Relaxed structures: RbKF2

In RbKF2, every Rb atom was replaced by Na, Cs or Tl. Each began in the structure of RbKF2, and the atoms and the lattice relaxed within its symmetry.

RbKF2 (R-3m), relaxed in HSE06 (VASP):
{"group": "R-3m", "cell": {"a": 3.909, "c": 19.205}, "sites": [["F", "6c", 0, 0, 0.2456], ["K", "3b", 0, 0, 0.5], ["Rb", "3a", 0, 0, 0]]}

RbKF2 (R-3m), relaxed in PBEsol (Quantum ESPRESSO):
{"group": "R-3m", "cell": {"a": 3.85, "c": 18.92}, "sites": [["F", "6c", 0, 0, 0.2456], ["K", "3b", 0, 0, 0.5], ["Rb", "3a", 0, 0, 0]]}

RbKF2 (R-3m), relaxed in r2SCAN (VASP):
{"group": "R-3m", "cell": {"a": 3.867, "c": 19.02}, "sites": [["F", "6c", 0, 0, 0.2451], ["K", "3b", 0, 0, 0.5], ["Rb", "3a", 0, 0, 0]]}

RbKF2 (R-3m), relaxed in LDA (GPAW):
{"group": "R-3m", "cell": {"a": 3.75, "c": 18.453}, "sites": [["F", "6c", 0, 0, 0.2448], ["K", "3b", 0, 0, 0.5], ["Rb", "3a", 0, 0, 0]]}

RbKF2 (R-3m), relaxed in SCAN+rVV10 (VASP):
{"group": "R-3m", "cell": {"a": 3.831, "c": 18.849}, "sites": [["F", "6c", 0, 0, 0.245], ["K", "3b", 0, 0, 0.5], ["Rb", "3a", 0, 0, 0]]}

RbKF2 (R-3m), relaxed in PBEsol+D3(BJ) (SIESTA):
{"group": "R-3m", "cell": {"a": 3.795, "c": 18.638}, "sites": [["F", "6c", 0, 0, 0.2454], ["K", "3b", 0, 0, 0.5], ["Rb", "3a", 0, 0, 0]]}

NaKF2 (R-3m), relaxed in HSE06 (VASP):
{"group": "R-3m", "cell": {"a": 3.525, "c": 17.567}, "sites": [["F", "6c", 0, 0, 0.2605], ["K", "3b", 0, 0, 0.5], ["Na", "3a", 0, 0, 0]]}

NaKF2 (R-3m), relaxed in r2SCAN (VASP):
{"group": "R-3m", "cell": {"a": 3.467, "c": 17.454}, "sites": [["F", "6c", 0, 0, 0.2615], ["K", "3b", 0, 0, 0.5], ["Na", "3a", 0, 0, 0]]}

NaKF2 (R-3m), relaxed in LDA (GPAW):
{"group": "R-3m", "cell": {"a": 3.399, "c": 16.979}, "sites": [["F", "6c", 0, 0, 0.2606], ["K", "3b", 0, 0, 0.5], ["Na", "3a", 0, 0, 0]]}

NaKF2 (R-3m), relaxed in SCAN+rVV10 (VASP):
{"group": "R-3m", "cell": {"a": 3.437, "c": 17.315}, "sites": [["F", "6c", 0, 0, 0.2618], ["K", "3b", 0, 0, 0.5], ["Na", "3a", 0, 0, 0]]}

NaKF2 (R-3m), relaxed in PBEsol+D3(BJ) (SIESTA):
{"group": "R-3m", "cell": {"a": 3.452, "c": 17.192}, "sites": [["F", "6c", 0, 0, 0.2603], ["K", "3b", 0, 0, 0.5], ["Na", "3a", 0, 0, 0]]}

CsKF2 (R-3m), relaxed in HSE06 (VASP):
{"group": "R-3m", "cell": {"a": 4.03, "c": 19.966}, "sites": [["Cs", "3a", 0, 0, 0], ["F", "6c", 0, 0, 0.2407], ["K", "3b", 0, 0, 0.5]]}

CsKF2 (R-3m), relaxed in PBEsol (Quantum ESPRESSO):
{"group": "R-3m", "cell": {"a": 3.956, "c": 19.652}, "sites": [["Cs", "3a", 0, 0, 0], ["F", "6c", 0, 0, 0.2407], ["K", "3b", 0, 0, 0.5]]}

CsKF2 (R-3m), relaxed in r2SCAN (VASP):
{"group": "R-3m", "cell": {"a": 3.994, "c": 19.751}, "sites": [["Cs", "3a", 0, 0, 0], ["F", "6c", 0, 0, 0.2396], ["K", "3b", 0, 0, 0.5]]}

CsKF2 (R-3m), relaxed in LDA (GPAW):
{"group": "R-3m", "cell": {"a": 3.86, "c": 19.201}, "sites": [["Cs", "3a", 0, 0, 0], ["F", "6c", 0, 0, 0.2393], ["K", "3b", 0, 0, 0.5]]}

CsKF2 (R-3m), relaxed in SCAN+rVV10 (VASP):
{"group": "R-3m", "cell": {"a": 3.956, "c": 19.548}, "sites": [["Cs", "3a", 0, 0, 0], ["F", "6c", 0, 0, 0.2392], ["K", "3b", 0, 0, 0.5]]}

CsKF2 (R-3m), relaxed in PBEsol+D3(BJ) (SIESTA):
{"group": "R-3m", "cell": {"a": 3.902, "c": 19.349}, "sites": [["Cs", "3a", 0, 0, 0], ["F", "6c", 0, 0, 0.2404], ["K", "3b", 0, 0, 0.5]]}

TlKF2 (R-3m), relaxed in PBEsol (Quantum ESPRESSO):
{"group": "R-3m", "cell": {"a": 3.787, "c": 19.054}, "sites": [["F", "6c", 0, 0, 0.2448], ["K", "3b", 0, 0, 0.5], ["Tl", "3a", 0, 0, 0]]}

TlKF2 (R-3m), relaxed in r2SCAN (VASP):
{"group": "R-3m", "cell": {"a": 3.818, "c": 19.097}, "sites": [["F", "6c", 0, 0, 0.2446], ["K", "3b", 0, 0, 0.5], ["Tl", "3a", 0, 0, 0]]}

TlKF2 (R-3m), relaxed in LDA (GPAW):
{"group": "R-3m", "cell": {"a": 3.687, "c": 18.689}, "sites": [["F", "6c", 0, 0, 0.2442], ["K", "3b", 0, 0, 0.5], ["Tl", "3a", 0, 0, 0]]}

TlKF2 (R-3m), relaxed in SCAN+rVV10 (VASP):
{"group": "R-3m", "cell": {"a": 3.786, "c": 18.884}, "sites": [["F", "6c", 0, 0, 0.2443], ["K", "3b", 0, 0, 0.5], ["Tl", "3a", 0, 0, 0]]}

TlKF2 (R-3m), relaxed in PBEsol+D3(BJ) (SIESTA):
{"group": "R-3m", "cell": {"a": 3.747, "c": 18.824}, "sites": [["F", "6c", 0, 0, 0.2445], ["K", "3b", 0, 0, 0.5], ["Tl", "3a", 0, 0, 0]]}

CsKF2 (R-3m), held on the lattice of RbKF2, relaxed in HSE06 (VASP):
{"group": "R-3m", "cell": {"a": 3.909, "c": 19.207}, "sites": [["Cs", "3a", 0, 0, 0], ["F", "6c", 0, 0, 0.2395], ["K", "3b", 0, 0, 0.5]]}

CsKF2 (R-3m), held on the lattice of RbKF2, relaxed in PBEsol (Quantum ESPRESSO):
{"group": "R-3m", "cell": {"a": 3.85, "c": 18.921}, "sites": [["Cs", "3a", 0, 0, 0], ["F", "6c", 0, 0, 0.2394], ["K", "3b", 0, 0, 0.5]]}

CsKF2 (R-3m), held on the lattice of RbKF2, relaxed in r2SCAN (VASP):
{"group": "R-3m", "cell": {"a": 3.867, "c": 19.02}, "sites": [["Cs", "3a", 0, 0, 0], ["F", "6c", 0, 0, 0.2383], ["K", "3b", 0, 0, 0.5]]}

CsKF2 (R-3m), held on the lattice of RbKF2, relaxed in LDA (GPAW):
{"group": "R-3m", "cell": {"a": 3.75, "c": 18.454}, "sites": [["Cs", "3a", 0, 0, 0], ["F", "6c", 0, 0, 0.2379], ["K", "3b", 0, 0, 0.5]]}

CsKF2 (R-3m), held on the lattice of RbKF2, relaxed in SCAN+rVV10 (VASP):
{"group": "R-3m", "cell": {"a": 3.831, "c": 18.85}, "sites": [["Cs", "3a", 0, 0, 0], ["F", "6c", 0, 0, 0.238], ["K", "3b", 0, 0, 0.5]]}

CsKF2 (R-3m), held on the lattice of RbKF2, relaxed in PBEsol+D3(BJ) (SIESTA):
{"group": "R-3m", "cell": {"a": 3.795, "c": 18.638}, "sites": [["Cs", "3a", 0, 0, 0], ["F", "6c", 0, 0, 0.239], ["K", "3b", 0, 0, 0.5]]}
